Crystal record: Tb8Fe5B12 (Immm)

The starting structure is that of Tb8Rh5C12 (C2/m), with Rh replaced by Fe, and C replaced by B.

VASP relaxed the atoms and the lattice in PBE, with PBE PAW potentials (B, Fe_pv, Tb_3), a 520 eV cutoff, Gaussian smearing of 0.1 eV and 7×7×7 k-points along the computed cell's own vectors. The spins are collinear and spin–orbit coupling is left out, so no moment has an orbital part. An atom's moment is the part within a sphere round it, so the atoms' moments needn't add up to the cell's. In a test, such moments on V to Ni lay typically 0.2 to 0.4 μB from measured ordered moments. In a test, a search of spin orders like the one below ended with antiparallel spins for three in four known antiferromagnets, and with parallel ones for seven in eight ferromagnets.

Computing times, on virtual CPUs of a shared server
Method | k-points | Work | Runs | Total CPU time
PBE (VASP) | 7×7×7 | 1 cell of 25 atoms, relaxed | 7 | 21 h
A total includes any relaxation, mostly from another method's geometry, and further runs for band edges, spin states, other properties or references, whose cells and meshes can differ.

A machine-learned potential finds that the relaxed structure, once disturbed, distorts and gains about 51 meV per atom or more. The atoms moved far, or the cell changed much in shape, as it relaxed. So its bonds may not be those of the starting structure. The 4f electrons of Tb are frozen in the core, as in Tb³⁺, so no computed moment includes theirs. By Hund's rules the free ion has 9 μB, from spin and orbit together, and a crystal's field can lower that. The PBE formation energy is against the pure elements, each relaxed by the same method, and has no fitted corrections. In a test on known compounds, such values lay typically 0.05 eV per atom from measured enthalpies, and over 0.18 in one case of ten. It doesn't show whether the crystal is stable against other compounds.

The crystal is orthorhombic (Immm). Its 25-atom cell in POSCAR format:
Tb8Fe5B12
1.0
0 3.6603 0
-1.2071 0 7.1264
13.5104 -1.8302 -1.377
B Fe Tb
12 5 8
Direct
0 0.2884 0
0 0.7116 0
0.9677 0.4677 0.9354
0.0323 0.5323 0.0646
0.8398 0.5875 0.6796
0.1602 0.4125 0.3204
0.77 0.52 0.5401
0.23 0.48 0.4599
0.8398 0.0921 0.6796
0.1602 0.9079 0.3204
0.77 0.02 0.5401
0.23 0.98 0.4599
0 0 0
0.8859 0.3859 0.7719
0.1141 0.6141 0.2281
0.881 0.881 0.762
0.119 0.119 0.238
0.6951 0.1951 0.3903
0.3049 0.8049 0.6097
0.6942 0.6942 0.3883
0.3058 0.3058 0.6117
0.5707 0.8298 0.1414
0.4293 0.1702 0.8586
0.5707 0.3116 0.1414
0.4293 0.6884 0.8586

Spin moments in μB, without the 4f electrons of Tb, in the same order of atoms:
PBE: 0.00 0.00 −0.02 0.02 0.00 0.00 0.01 −0.01 0.00 0.00 0.01 −0.01 0.00 1.64 −1.64 −1.63 1.63 −0.09 0.09 0.10 −0.10 0.00 0.00 0.00 0.00

Net spin moment of the 25-atom cell, without the 4f electrons of Tb: PBE gives 0.00 μB
Formation energy: PBE gives −0.173 eV/atom
Volume: PBE gives 13.85 Å³ per atom

In PBE the state given has antiparallel spins that cancel, and no gap or one of under 0.1 eV. Its spins started with sizes of 3 μB on some of the Fe. The crystal was first relaxed from a start with parallel spins, and two other patterns of signs were then tried at that geometry. The lower lay 30 meV per atom of Fe below the first state, so it was relaxed in its turn and is the one given. The first had parallel spins, with a net moment of 4.27 μB for this cell. An order that wasn't tried may lie lower. The relaxation kept the symmetry of the atoms and their starting spins. Any distortions of under 0.02 Å were then averaged out. The crystal started in the space group C2/m and ended in Immm. That change may belong to this one state at 0 K, and need not be seen in a sample.